Relaxed structures from a DFT study of Cl on Se's site in As2Se3 (C2/m)

They can include metastable forms and reference structures, such as a clean host or a free molecule. Learned potentials proposed many of the starting structures, and made any amorphous part.

A periodic cell (As20ClSe29, charge +1), relaxed in r2SCAN+rVV10:
50
Lattice="-0.8078 0 9.4708 6.8407 -9.333 0.0162 6.8407 9.333 0.0162" pbc="T T T"
Se 5.001 -5.623 0.297
Se 5.048 -1.87 0.303
Se 11.833 0.001 0.327
Se 5.048 1.873 0.3
Se 5.003 5.625 0.295
As 9.498 -3.677 1.26
As 9.516 0.002 1.343
As 9.495 3.68 1.259
As 2.768 -1.971 1.405
As 2.765 1.973 1.407
Se 7.059 -3.747 2.719
Se 7.041 0.001 2.736
Se 7.054 3.748 2.713
Se 7.08 -7.465 2.755
Se 7.077 7.468 2.754
Se 3.46 -3.698 3.127
Se 3.464 3.698 3.129
Se 10.275 -1.873 3.188
Se 3.478 -0.002 3.229
Se 10.27 1.877 3.186
As 8.026 -5.601 4.078
As 8.041 -1.868 4.072
As 1.245 0.001 4.105
As 8.035 1.869 4.069
As 8.018 5.603 4.074
As 4.881 -5.63 5.438
As 4.804 -1.889 5.436
As 11.701 0.001 5.435
As 4.803 1.889 5.436
As 4.876 5.631 5.436
Se 9.455 -3.736 6.262
Se 2.585 -1.895 6.275
Se 9.455 0.002 6.269
Se 2.584 1.896 6.276
Se 9.459 3.738 6.265
Se 5.813 -7.486 6.819
Se 5.806 -3.748 6.787
Se 5.805 3.748 6.786
Se 5.813 7.487 6.817
Se 5.711 -0.001 6.906
As 3.325 -3.768 8.147
As 3.327 3.763 8.147
As 10.183 -1.85 8.184
As 3.45 -0.001 8.159
As 10.182 1.85 8.182
Cl 1.003 0.002 9.098
Se 7.868 -5.605 9.191
Se 7.839 -1.857 9.156
Se 7.838 1.855 9.154
Se 7.866 5.606 9.186

A periodic cell (As20ClSe29, charge -1), relaxed in r2SCAN+rVV10:
50
Lattice="-0.8078 0 9.4708 6.8407 -9.333 0.0162 6.8407 9.333 0.0162" pbc="T T T"
Se 5.38 2.039 0.245
Se 4.971 -5.561 0.331
Se 4.783 -1.706 0.343
Se 5.062 5.635 0.261
Se 11.814 0.018 0.406
As 3.107 1.802 1.175
As 9.551 -3.77 1.312
As 9.509 -0.014 1.306
As 9.46 3.68 1.295
As 2.566 -2.05 1.389
Se 7.218 -7.492 2.747
Se 7.108 -3.77 2.665
Se 6.97 -0.004 2.686
Se 7.017 3.768 2.759
Se 7.014 7.459 2.958
Se 3.406 -3.705 3.057
Se 10.223 -1.822 3.211
Se 10.194 1.88 3.219
Se 3.537 -0.073 3.323
Se 3.553 3.793 3.253
As 7.945 -1.886 4
As 7.926 1.88 4.045
As 8.167 -5.692 4.151
As 1.293 0.058 4.178
As 8.095 5.677 4.266
As 4.669 5.573 5.211
As 4.78 1.801 5.342
As 4.762 -1.812 5.351
As 11.714 0.006 5.413
As 4.952 -5.588 5.481
Se 2.527 -1.883 6.222
Se 2.529 1.938 6.19
Se 9.481 0.039 6.307
Se 9.501 3.729 6.295
Se 9.366 -3.698 6.354
Se 5.781 3.775 6.61
Se 5.724 -0.024 6.707
Se 5.756 7.415 6.662
Se 5.886 -7.455 6.798
Se 5.766 -3.71 6.85
As 3.269 -3.734 8.077
As 10.208 -1.861 8.142
As 3.47 3.822 8.088
As 10.233 1.842 8.237
As 2.916 0.298 8.714
Cl 0.483 -0.482 8.824
Se 7.883 1.844 9.081
Se 8.007 -5.718 9.206
Se 7.868 -1.891 9.161
Se 7.789 5.54 9.192

A periodic cell (As20ClSe29, charge +1), relaxed in r2SCAN+rVV10:
50
Lattice="-0.8078 0 9.4708 6.8407 -9.333 0.0162 6.8407 9.333 0.0162" pbc="T T T"
Se 5.031 -5.607 0.327
Se 5.003 -1.875 0.302
Se 11.859 -0.002 0.313
Se 5.006 1.875 0.298
Se 5.033 5.608 0.325
As 2.645 -1.932 1.144
As 2.647 1.933 1.146
As 9.519 0.001 1.32
As 9.567 -3.716 1.386
As 9.566 3.716 1.387
Se 7.025 -7.488 2.727
Se 7.065 -0.002 2.714
Se 7.093 3.74 2.75
Se 7.023 7.489 2.726
Se 7.096 -3.743 2.75
Se 3.449 -3.694 3.18
Se 10.293 -1.881 3.229
Se 10.29 1.881 3.229
Se 3.452 3.693 3.183
Cl 3.222 -0.002 3.351
As 8.086 -5.611 4.104
As 8.044 -1.854 4.09
As 1.004 0 4.066
As 8.041 1.851 4.089
As 8.083 5.609 4.102
As 4.819 -5.615 5.399
As 11.649 0.001 5.446
As 4.815 5.614 5.398
As 4.926 -1.863 5.459
As 4.924 1.859 5.456
Se 9.43 -3.75 6.29
Se 2.665 -1.871 6.28
Se 9.411 0 6.309
Se 2.665 1.869 6.28
Se 9.433 3.749 6.292
Se 5.797 -7.466 6.761
Se 5.821 -3.739 6.815
Se 5.82 3.736 6.811
Se 5.796 7.466 6.758
Se 5.865 -0.003 6.871
As 3.388 -3.757 8.142
As 3.373 -0.002 8.116
As 3.391 3.754 8.142
As 10.19 -1.865 8.204
As 10.188 1.862 8.207
Se 1.02 -0.001 9.065
Se 7.856 -5.608 9.166
Se 7.865 -1.875 9.218
Se 7.862 1.87 9.216
Se 7.856 5.605 9.164

A periodic cell (As20ClSe29, charge -1), relaxed in r2SCAN+rVV10:
50
Lattice="-0.8078 0 9.4708 6.8407 -9.333 0.0162 6.8407 9.333 0.0162" pbc="T T T"
Se 11.885 0 0.244
Se 4.999 -1.851 0.3
Se 4.996 1.85 0.302
Se 5.066 -5.521 0.354
Se 5.067 5.521 0.354
As 9.653 -3.752 1.337
As 2.663 -1.862 1.297
As 9.592 -0.001 1.322
As 2.662 1.862 1.293
As 9.651 3.752 1.337
Se 6.955 -7.434 2.686
Se 6.961 7.433 2.685
Se 7.112 -3.705 2.818
Se 7.185 -0.003 2.772
Se 7.113 3.703 2.82
Cl 3.567 -0.001 3.064
Se 10.406 -1.893 3.23
Se 10.404 1.888 3.236
Se 3.444 -3.677 3.274
Se 3.442 3.671 3.276
As 8.037 -5.621 4.11
As 8.167 -1.859 4.134
As 8.164 1.855 4.136
As 8.041 5.619 4.112
As 0.54 0 4.165
As 11.903 -0.002 5.165
As 4.755 -5.6 5.352
As 4.772 -1.854 5.433
As 4.77 1.849 5.432
As 4.76 5.595 5.354
Se 9.379 -3.746 6.285
Se 2.552 -1.859 6.326
Se 2.551 1.856 6.326
Se 9.375 3.744 6.286
Se 9.178 -0.003 6.549
Se 5.77 -7.478 6.663
Se 5.776 7.474 6.664
Se 5.762 -3.726 6.766
Se 5.709 -0.003 6.843
Se 5.763 3.722 6.765
As 10.123 -1.757 8.048
As 10.118 1.752 8.047
As 3.297 -0.003 8.108
As 3.402 -3.724 8.236
As 3.401 3.721 8.234
Se 7.873 -5.623 9.238
Se 0.96 -0.003 9.188
Se 7.873 5.617 9.242
Se 7.891 -1.901 9.278
Se 7.887 1.896 9.279

A periodic cell (As20ClSe29, atomic moments summing to 0.6 μB), relaxed in r2SCAN+rVV10:
50
Lattice="-0.8078 0 9.4708 6.8407 -9.333 0.0162 6.8407 9.333 0.0162" pbc="T T T"
Se 5.05 -5.577 0.311
Se 5.022 -1.886 0.316
Se 11.906 0 0.258
Se 5.021 1.887 0.316
Se 5.051 5.578 0.31
As 9.614 -3.739 1.334
As 2.687 -1.855 1.28
As 9.573 -0.002 1.341
As 2.686 1.857 1.279
As 9.613 3.74 1.333
Se 6.983 -7.455 2.697
Se 7.185 -0.001 2.742
Se 6.986 7.455 2.698
Se 7.114 -3.724 2.784
Se 7.114 3.722 2.786
Cl 3.55 -0.001 3.106
Se 3.443 -3.675 3.228
Se 10.376 -1.874 3.233
Se 10.375 1.871 3.236
Se 3.443 3.672 3.228
As 8.06 -5.596 4.115
As 8.139 -1.866 4.127
As 8.138 1.862 4.129
As 8.06 5.594 4.117
As 0.537 0 4.162
As 11.698 0 5.34
As 4.78 -5.569 5.359
As 4.845 -1.853 5.414
As 4.846 1.85 5.412
As 4.785 5.567 5.361
Se 9.411 -3.753 6.279
Se 2.604 -1.829 6.304
Se 2.606 1.828 6.303
Se 9.406 3.753 6.279
Se 9.328 -0.001 6.413
Se 5.768 -7.459 6.698
Se 5.769 7.459 6.7
Se 5.794 -3.721 6.767
Se 5.806 -0.001 6.8
Se 5.794 3.718 6.767
As 3.351 -0.003 8.149
As 3.373 -3.691 8.166
As 10.181 -1.827 8.153
As 10.178 1.824 8.151
As 3.373 3.687 8.165
Se 1.016 -0.002 9.128
Se 7.877 -5.637 9.222
Se 7.888 -1.884 9.242
Se 7.886 1.88 9.242
Se 7.877 5.634 9.224

A periodic cell (As20ClSe29, charge +1), relaxed in r2SCAN+rVV10:
50
Lattice="-0.8078 0 9.4708 6.8407 -9.333 0.0162 6.8407 9.333 0.0162" pbc="T T T"
Se 5.026 -5.628 0.3
Se 5.053 -1.9 0.313
Se 5.061 1.889 0.302
Se 5.036 5.629 0.294
Se 11.867 0.005 0.379
As 9.529 -3.651 1.24
As 2.755 -1.89 1.313
As 2.757 1.874 1.291
As 9.517 3.657 1.256
As 9.54 0.003 1.403
Se 7.115 -7.436 2.754
Se 7.115 -3.776 2.774
Se 7.082 -0.008 2.753
Se 7.1 3.762 2.772
Se 7.111 7.439 2.751
Se 10.293 -1.845 3.214
Se 3.463 -0.004 3.218
Se 10.283 1.841 3.218
Se 3.501 -3.74 3.345
Se 3.515 3.748 3.365
As 8.071 -1.861 4.127
As 1.217 -0.004 4.084
As 8.06 1.853 4.126
As 8.019 -5.603 4.168
As 8.027 5.596 4.157
As 4.598 -2.069 5.133
As 4.564 2.114 5.085
As 4.803 -5.68 5.419
As 4.807 5.699 5.419
As 11.688 0.006 5.484
Se 9.411 -3.693 6.332
Se 2.518 -1.887 6.307
Se 9.433 -0.003 6.329
Se 2.515 1.891 6.305
Se 9.406 3.697 6.326
Se 5.746 -3.756 6.629
Cl 5.804 -0.092 6.56
Se 5.746 3.761 6.605
Se 5.777 -7.49 6.866
Se 5.781 7.504 6.872
As 3.376 3.755 8.147
As 3.366 -3.763 8.155
As 10.206 -1.83 8.204
As 3.438 -0.012 8.156
As 10.199 1.833 8.206
Se 7.891 -5.603 9.183
Se 7.83 -1.887 9.21
Se 1.154 0.001 9.16
Se 7.83 1.881 9.212
Se 7.881 5.596 9.193

A periodic cell (As20ClSe29, charge -1), relaxed in r2SCAN+rVV10:
50
Lattice="-0.8078 0 9.4708 6.8407 -9.333 0.0162 6.8407 9.333 0.0162" pbc="T T T"
Se 11.806 -0.027 0.319
Se 4.965 5.622 0.268
Se 5.005 -5.679 0.357
Se 4.979 -1.906 0.441
Se 4.992 1.917 0.368
As 9.475 3.635 1.19
As 9.463 -3.661 1.306
As 2.646 -1.917 1.261
As 9.49 0.094 1.31
As 2.723 1.824 1.377
Se 6.989 3.703 2.688
Se 6.984 7.484 2.699
Se 7.059 -7.495 2.785
Se 7.119 -3.747 2.794
Se 7.052 0.031 2.779
Se 3.307 -3.725 2.993
Se 10.247 1.907 3.143
Se 10.283 -1.839 3.169
Se 3.406 -0.07 3.173
Se 3.459 3.698 3.209
As 7.95 5.59 3.988
As 8.073 -5.613 4.149
As 1.168 -0.036 4.063
As 8.03 1.9 4.06
As 8.112 -1.821 4.15
As 4.785 2 5.29
As 5.041 -5.015 5.44
As 5 -2.537 5.353
As 4.796 5.639 5.41
As 11.817 0.013 5.511
Se 9.366 -3.746 6.241
Se 9.503 0.035 6.221
Se 9.655 3.834 6.248
Se 2.829 -1.964 6.27
Se 2.608 1.796 6.261
Cl 5.947 0.417 6.587
Se 5.761 3.786 6.701
Se 5.763 7.389 6.834
Se 5.867 -7.67 6.944
Se 6.058 -3.731 7.213
As 10.36 1.875 8.099
As 3.345 -3.748 8.177
As 10.128 -1.842 8.179
As 3.408 -0.044 8.212
As 3.269 3.727 8.203
Se 1.133 0.002 9.009
Se 7.857 5.572 9.039
Se 7.816 1.836 9.103
Se 7.819 -5.62 9.222
Se 7.79 -1.848 9.2

A periodic cell (As20ClSe29, atomic moments summing to 0.6 μB), relaxed in r2SCAN+rVV10:
50
Lattice="-0.8078 0 9.4708 6.8407 -9.333 0.0162 6.8407 9.333 0.0162" pbc="T T T"
Se 5.008 -5.664 0.333
Se 5.07 -1.908 0.331
Se 11.785 -0.025 0.331
Se 4.964 5.651 0.303
Se 5.034 1.938 0.354
As 9.457 -3.696 1.273
As 2.768 -1.909 1.294
As 9.528 3.743 1.3
As 9.455 0.028 1.363
As 2.761 1.853 1.364
Se 7.093 -7.507 2.747
Se 7.106 7.477 2.717
Se 7.08 -3.791 2.76
Se 7.043 0.016 2.753
Se 7.073 3.775 2.758
Se 3.495 -3.758 3.13
Se 10.239 -1.859 3.169
Se 3.482 -0.025 3.173
Se 10.255 1.879 3.161
Se 3.466 3.718 3.224
As 8.048 -5.629 4.11
As 8.032 -1.853 4.103
As 1.241 -0.024 4.066
As 8.04 1.895 4.091
As 8.1 5.631 4.07
As 4.969 -2.24 5.337
As 4.802 2.083 5.294
As 11.657 -0.035 5.442
As 4.786 5.692 5.386
As 4.918 -5.747 5.472
Se 9.378 -3.73 6.253
Se 2.804 -1.901 6.267
Se 9.407 0.005 6.262
Se 2.64 1.861 6.289
Se 9.487 3.726 6.26
Cl 5.961 0.535 6.641
Se 5.786 3.869 6.688
Se 5.882 -3.91 6.803
Se 5.755 7.48 6.816
Se 5.805 -7.597 6.85
As 3.368 -3.765 8.151
As 10.11 -1.86 8.196
As 3.435 0.01 8.183
As 10.134 1.84 8.222
As 3.303 3.766 8.184
Se 1.168 -0.009 9.089
Se 7.895 5.609 9.105
Se 7.843 -5.619 9.178
Se 7.772 -1.881 9.181
Se 7.813 1.884 9.182

A periodic cell (As20ClSe29, charge +1), relaxed in r2SCAN+rVV10:
50
Lattice="-0.8078 0 9.4708 6.8407 -9.333 0.0162 6.8407 9.333 0.0162" pbc="T T T"
Se 5.06 -5.615 0.284
Se 5.072 -1.875 0.304
Se 5.05 1.905 0.332
Se 5.031 5.629 0.323
Se 11.885 -0.008 0.382
As 9.549 3.657 1.219
As 9.526 -3.662 1.286
As 2.768 -1.852 1.281
As 9.565 -0.002 1.402
As 2.752 1.921 1.356
Se 7.097 0.026 2.747
Se 7.118 -7.444 2.751
Se 7.09 -3.734 2.765
Se 7.147 3.789 2.772
Se 7.126 7.437 2.772
Se 10.286 -1.841 3.225
Se 3.484 0.017 3.213
Se 10.323 1.847 3.212
Se 3.488 3.744 3.301
Se 3.544 -3.765 3.371
As 8.04 -5.583 4.131
As 8.056 -1.838 4.118
As 1.245 0.004 4.094
As 8.098 1.874 4.114
As 8.037 5.61 4.183
As 4.56 -2.159 5.049
As 4.693 2.029 5.223
As 4.832 -5.723 5.425
As 4.825 5.667 5.421
As 11.716 -0.018 5.482
Se 9.427 -3.699 6.325
Se 2.527 -1.894 6.28
Se 9.464 0.006 6.335
Se 2.563 1.887 6.315
Se 9.434 3.687 6.338
Se 5.762 -3.771 6.591
Cl 5.841 0.283 6.579
Se 5.773 3.773 6.673
Se 5.811 -7.521 6.88
Se 5.804 7.476 6.856
As 3.395 -3.753 8.138
As 10.207 -1.843 8.208
As 3.429 0.041 8.185
As 10.232 1.824 8.204
As 3.366 3.772 8.18
Se 7.883 -5.585 9.203
Se 7.855 -1.87 9.212
Se 1.154 -0.005 9.16
Se 7.857 1.885 9.205
Se 7.912 5.603 9.174

A periodic cell (As40ClSe59, charge +1), relaxed in r2SCAN+rVV10:
100
Lattice="-13.6814 0 -0.0324 -6.0329 9.333 -9.487 -6.0329 -9.333 -9.487" pbc="T T T"
Se -13.883 0.007 -18.59
As -16.227 0.003 -17.623
Se -11.83 -1.882 -16.167
Se -18.692 -0.002 -16.224
Se -11.837 1.895 -16.158
Se -15.454 -1.871 -15.768
Se -22.288 0.006 -15.797
Se -15.464 1.876 -15.76
As -10.854 -3.736 -14.769
As -17.7 -1.872 -14.85
As -10.842 0.002 -14.812
As -17.712 1.867 -14.848
As -10.876 3.731 -14.747
As -21.201 2.162 -13.953
As -21.132 -2.075 -13.882
As -14.119 -3.742 -13.618
As -14.164 0.005 -13.629
As -14.127 3.742 -13.608
Se -16.35 -3.749 -12.676
Se -9.537 -1.886 -12.663
Se -16.39 -0.004 -12.666
Se -9.553 1.9 -12.668
Se -16.36 3.751 -12.669
Se -9.518 -5.648 -12.637
Se -9.52 5.662 -12.623
Se -19.987 -3.793 -12.391
Cl -19.918 -0.183 -12.424
Se -19.999 3.809 -12.412
Se -13.109 -5.604 -12.245
Se -13.151 -1.858 -12.23
Se -13.154 1.863 -12.225
Se -13.114 5.6 -12.234
As -8.717 -7.488 -10.755
As -15.555 -5.609 -10.838
As -8.71 -3.769 -10.807
As -15.541 -1.862 -10.847
As -8.647 -0.014 -10.801
As -15.548 1.866 -10.834
As -8.703 3.767 -10.807
As -15.562 5.601 -10.825
As -8.721 7.49 -10.751
Se -17.899 -5.614 -9.86
Se -10.949 0.002 -9.875
Se -11.057 -7.473 -9.784
Se -11.039 -3.743 -9.814
Se -17.926 -1.916 -9.833
Se -17.928 1.908 -9.83
Se -11.034 3.744 -9.812
Se -17.903 5.621 -9.839
Se -11.058 7.477 -9.78
Se -14.687 -7.467 -9.176
Se -14.693 -3.716 -9.212
Se -7.826 -1.892 -9.161
Se -14.692 0.002 -9.192
Se -7.815 1.892 -9.167
Se -14.698 3.714 -9.205
Se -14.68 7.461 -9.17
Se -7.85 -5.601 -9.148
Se -7.845 5.606 -9.148
As -17.052 -3.657 -8.312
As -17.061 3.673 -8.287
As -17.031 -7.485 -8.235
As -10.188 -5.603 -8.184
As -10.143 -1.883 -8.183
As -17.015 0.007 -8.16
As -10.133 1.885 -8.193
As -10.182 5.606 -8.181
As -17.019 7.473 -8.199
Se -12.663 -5.596 -6.757
Se -12.643 -1.858 -6.788
Se -12.639 1.862 -6.79
Se -12.653 5.594 -6.762
Se -5.786 -3.775 -6.686
Se -5.819 -0.003 -6.738
Se -5.792 3.764 -6.697
Se -16.261 -1.839 -6.375
Se -16.264 1.842 -6.378
Se -9.413 -3.718 -6.307
Se -9.397 -0.001 -6.313
Se -9.407 3.722 -6.304
Se -16.204 5.589 -6.177
Se -16.194 -5.567 -6.143
As -11.667 -3.716 -5.398
As -4.797 -1.863 -5.361
As -11.648 0.001 -5.414
As -4.803 1.86 -5.366
As -11.661 3.717 -5.399
As -14.923 -3.602 -4.117
As -8.08 -1.87 -4.122
As -14.874 0.011 -4.078
As -8.077 1.865 -4.127
As -14.922 3.643 -4.132
Se -10.31 -1.859 -3.176
Se -3.454 0.003 -3.154
Se -10.305 1.855 -3.182
Se -13.889 -1.813 -2.69
Se -7.088 -0.004 -2.72
Se -13.892 1.842 -2.705
As -9.467 -0.009 -1.331
Se -11.856 0.003 -0.274

A periodic cell (As40ClSe59, charge -1), relaxed in r2SCAN+rVV10:
100
Lattice="-13.6814 0 -0.0324 -6.0329 9.333 -9.487 -6.0329 -9.333 -9.487" pbc="T T T"
Se -13.87 -0.02 -18.671
As -16.228 0.052 -17.742
Se -11.901 -1.833 -16.283
Se -18.678 -0.003 -16.242
Se -11.797 1.84 -16.19
Se -15.444 -1.89 -15.812
Se -22.278 -0.1 -15.846
Se -15.418 1.844 -15.821
As -10.908 -3.73 -14.976
As -17.669 -1.847 -14.867
As -10.823 -0.031 -14.868
As -17.65 1.862 -14.89
As -10.79 3.727 -14.796
As -20.953 1.999 -13.749
As -20.816 -4.932 -13.613
As -14.066 -3.734 -13.592
As -20.832 -2.436 -13.593
As -14.088 -0.011 -13.617
As -14.086 3.723 -13.623
Se -16.294 -3.745 -12.656
Se -16.316 -0.022 -12.69
Se -9.446 1.816 -12.677
Se -16.333 3.722 -12.714
Se -9.534 5.614 -12.692
Se -9.314 -5.466 -12.644
Se -9.337 -1.963 -12.605
Cl -19.796 0.423 -12.417
Se -13.08 1.861 -12.254
Se -19.952 3.802 -12.349
Se -13.11 5.605 -12.259
Se -13.048 -5.603 -12.237
Se -13.062 -1.864 -12.235
Se -19.711 -3.698 -11.828
As -8.459 -7.44 -10.895
As -15.594 5.6 -10.859
As -15.521 -5.601 -10.78
As -15.512 -1.861 -10.794
As -8.647 -0.052 -10.787
As -15.57 1.856 -10.82
As -8.722 3.743 -10.791
As -8.729 7.509 -10.823
As -8.661 -3.753 -10.709
Se -10.914 -0.035 -9.914
Se -17.896 1.784 -9.885
Se -17.942 5.602 -9.943
Se -11.054 -7.453 -9.805
Se -17.837 -5.603 -9.785
Se -10.984 -3.755 -9.81
Se -17.846 -1.861 -9.782
Se -11.048 3.735 -9.837
Se -11.077 7.499 -9.842
Se -14.647 -7.486 -9.153
Se -14.646 -3.709 -9.169
Se -14.647 0.033 -9.185
Se -14.742 3.748 -9.198
Se -7.877 5.63 -9.182
Se -14.726 7.436 -9.189
Se -7.775 -5.673 -9.12
Se -7.846 1.939 -9.13
Se -7.805 -1.856 -9.027
As -10.161 -5.693 -8.253
As -17.098 3.749 -8.279
As -17.08 7.47 -8.273
As -16.966 -7.518 -8.171
As -17.002 -3.686 -8.197
As -16.98 0.075 -8.157
As -10.153 1.913 -8.192
As -10.196 5.657 -8.189
As -10.108 -1.896 -8.117
Se -12.626 -5.597 -6.763
Se -12.671 1.883 -6.755
Se -5.875 3.721 -6.789
Se -5.742 -3.748 -6.689
Se -12.648 -1.857 -6.745
Se -5.762 0.041 -6.723
Se -12.662 5.615 -6.749
Se -16.373 5.584 -6.562
Se -16.245 1.96 -6.371
Se -9.436 3.735 -6.351
Se -16.196 -5.628 -6.257
Se -9.389 -3.706 -6.294
Se -16.204 -1.825 -6.324
Se -9.409 0.027 -6.303
As -11.636 -3.731 -5.384
As -11.662 0.019 -5.392
As -4.784 1.905 -5.393
As -11.664 3.732 -5.385
As -4.721 -1.843 -5.322
As -14.93 -3.687 -4.175
As -8.084 -1.859 -4.159
As -14.788 0.037 -4.072
As -8.044 1.876 -4.113
Se -10.31 -1.833 -3.196
Se -3.41 0.053 -3.214
Se -10.279 1.888 -3.173
Se -13.921 -1.917 -2.751
Se -7.049 0.002 -2.769
Se -13.855 1.694 -2.631
As -9.51 0.008 -1.321
Se -11.842 0.069 -0.374

A periodic cell (As40ClSe59, atomic moments summing to 0.6 μB), relaxed in r2SCAN+rVV10:
100
Lattice="-13.6814 0 -0.0324 -6.0329 9.333 -9.487 -6.0329 -9.333 -9.487" pbc="T T T"
Se -13.879 -0.021 -18.642
As -16.22 -0.006 -17.658
Se -11.816 -1.862 -16.22
Se -18.661 0.003 -16.24
Se -11.804 1.846 -16.206
Se -15.434 -1.876 -15.815
Se -22.251 -0.027 -15.846
Se -15.422 1.87 -15.826
As -10.814 -3.737 -14.874
As -17.665 -1.861 -14.858
As -10.794 -0.013 -14.851
As -17.651 1.879 -14.883
As -10.823 3.728 -14.836
As -20.889 -2.198 -13.712
As -20.939 2.054 -13.736
As -14.079 -3.74 -13.608
As -14.1 -0.005 -13.618
As -14.086 3.725 -13.606
Se -9.465 -5.631 -12.661
Se -16.322 -3.751 -12.704
Se -9.369 -1.916 -12.675
Se -16.338 -0.001 -12.701
Se -9.439 1.871 -12.682
Se -16.331 3.738 -12.702
Se -9.527 5.619 -12.664
Cl -19.786 0.516 -12.376
Se -19.895 -3.872 -12.266
Se -19.94 3.865 -12.347
Se -13.083 -5.608 -12.239
Se -13.092 -1.868 -12.242
Se -13.092 1.859 -12.241
Se -13.095 5.595 -12.234
As -8.716 -7.501 -10.777
As -15.558 -5.614 -10.813
As -8.688 -3.781 -10.808
As -15.557 -1.866 -10.836
As -8.66 -0.02 -10.802
As -15.566 1.87 -10.813
As -8.706 3.758 -10.796
As -15.568 5.597 -10.83
As -8.734 7.474 -10.792
Se -17.905 -1.878 -9.87
Se -10.928 -0.012 -9.926
Se -17.904 5.602 -9.863
Se -11.052 -7.479 -9.82
Se -17.885 -5.616 -9.837
Se -11.012 -3.748 -9.848
Se -17.896 1.865 -9.848
Se -11.031 3.736 -9.835
Se -11.065 7.474 -9.815
Se -14.669 -7.473 -9.187
Se -7.834 -5.648 -9.15
Se -14.697 -3.72 -9.204
Se -14.694 0.001 -9.201
Se -14.699 3.73 -9.192
Se -7.856 5.619 -9.163
Se -14.681 7.454 -9.194
Se -7.816 -1.907 -9.143
Se -7.829 1.908 -9.137
As -17.05 -3.704 -8.254
As -16.996 -7.494 -8.184
As -10.168 -5.617 -8.205
As -10.13 -1.899 -8.196
As -17.044 0.029 -8.213
As -10.132 1.894 -8.185
As -17.043 3.747 -8.224
As -10.195 5.615 -8.193
As -17.014 7.46 -8.207
Se -12.641 -5.598 -6.784
Se -12.643 -1.86 -6.801
Se -5.821 0.002 -6.772
Se -12.652 1.862 -6.781
Se -12.646 5.604 -6.757
Se -5.798 -3.768 -6.738
Se -5.814 3.74 -6.75
Se -16.27 -1.854 -6.366
Se -16.269 1.86 -6.38
Se -16.229 5.56 -6.378
Se -16.223 -5.593 -6.296
Se -9.406 -3.726 -6.349
Se -9.395 -0.004 -6.337
Se -9.413 3.717 -6.348
As -11.654 -3.723 -5.423
As -4.812 -1.87 -5.393
As -11.642 -0.002 -5.423
As -4.819 1.862 -5.404
As -11.654 3.723 -5.404
As -14.944 -3.65 -4.178
As -8.06 -1.87 -4.124
As -14.904 -0.023 -4.135
As -8.057 1.861 -4.124
As -14.858 3.607 -4.103
Se -10.298 -1.864 -3.196
Se -3.47 -0.004 -3.182
Se -10.295 1.858 -3.199
Se -13.912 -1.851 -2.767
Se -7.06 -0.006 -2.75
Se -13.886 1.777 -2.735
As -9.513 -0.009 -1.327
Se -11.845 0.005 -0.327

A periodic cell (As40ClSe59, charge +1), relaxed in r2SCAN+rVV10:
100
Lattice="-13.6814 0 -0.0324 -6.0329 9.333 -9.487 -6.0329 -9.333 -9.487" pbc="T T T"
Se -13.881 -0.011 -18.599
As -16.224 0.003 -17.632
Se -11.839 -1.89 -16.173
Se -18.686 0.008 -16.248
Se -11.836 1.877 -16.206
Se -15.469 -1.878 -15.775
Se -22.295 -0.003 -15.818
Se -15.448 1.87 -15.794
As -17.709 -1.859 -14.866
As -17.686 1.879 -14.879
As -10.886 -3.721 -14.76
As -10.839 0.006 -14.831
As -10.851 3.744 -14.824
As -21.219 -2.198 -13.963
As -21.04 2.027 -13.781
As -14.117 -3.743 -13.581
As -14.14 -0.013 -13.604
As -14.097 3.738 -13.599
Se -16.353 -3.748 -12.66
Se -9.551 -1.904 -12.673
Se -16.366 0.008 -12.66
Se -9.494 1.886 -12.661
Se -16.325 3.749 -12.677
Se -9.521 -5.664 -12.611
Se -9.51 5.634 -12.641
Cl -19.88 0.321 -12.452
Se -20.008 -3.815 -12.417
Se -19.963 3.802 -12.351
Se -13.111 -5.602 -12.205
Se -13.136 -1.871 -12.207
Se -13.131 1.853 -12.207
Se -13.091 5.604 -12.229
As -8.718 -7.503 -10.754
As -15.566 -5.607 -10.811
As -8.706 -3.774 -10.813
As -15.561 -1.876 -10.825
As -8.669 0.013 -10.753
As -15.523 1.851 -10.846
As -8.718 3.765 -10.8
As -15.548 5.602 -10.835
As -8.718 7.48 -10.763
Se -10.952 -0.007 -9.881
Se -17.894 5.603 -9.87
Se -11.057 -7.483 -9.783
Se -17.912 -5.622 -9.837
Se -11.039 -3.746 -9.807
Se -17.927 -1.886 -9.845
Se -17.917 1.916 -9.842
Se -11.043 3.741 -9.812
Se -11.056 7.472 -9.793
Se -14.688 -7.457 -9.173
Se -7.844 -5.608 -9.164
Se -14.707 -3.714 -9.194
Se -7.824 -1.894 -9.156
Se -14.693 -0.003 -9.196
Se -14.684 3.715 -9.214
Se -14.686 7.471 -9.179
Se -7.84 1.894 -9.143
Se -7.855 5.606 -9.149
As -17.066 -3.686 -8.258
As -17.052 3.656 -8.325
As -17.03 -7.453 -8.194
As -10.182 -5.605 -8.189
As -10.141 -1.896 -8.181
As -17.027 -0.012 -8.177
As -10.162 1.898 -8.163
As -10.19 5.617 -8.187
As -17.033 7.501 -8.243
Se -12.644 -5.592 -6.785
Se -12.638 -1.866 -6.798
Se -5.822 0.012 -6.767
Se -12.651 1.864 -6.79
Se -12.668 5.605 -6.765
Se -5.811 -3.745 -6.733
Se -5.785 3.782 -6.703
Se -16.28 -1.848 -6.39
Se -16.267 1.84 -6.378
Se -16.239 -5.587 -6.267
Se -9.411 -3.725 -6.325
Se -9.41 0.002 -6.316
Se -9.426 3.717 -6.326
Se -16.203 5.562 -6.148
As -11.659 -3.721 -5.413
As -4.823 -1.85 -5.39
As -11.65 -0.002 -5.416
As -4.798 1.868 -5.377
As -11.672 3.727 -5.406
As -14.92 -3.664 -4.13
As -8.064 -1.864 -4.107
As -14.877 -0.023 -4.077
As -8.072 1.866 -4.097
As -14.93 3.58 -4.109
Se -10.292 -1.859 -3.175
Se -3.451 -0.01 -3.151
Se -10.303 1.86 -3.162
Se -13.894 -1.859 -2.714
Se -7.078 0.005 -2.708
Se -13.893 1.801 -2.685
As -9.481 0.005 -1.327
Se -11.857 -0.021 -0.297
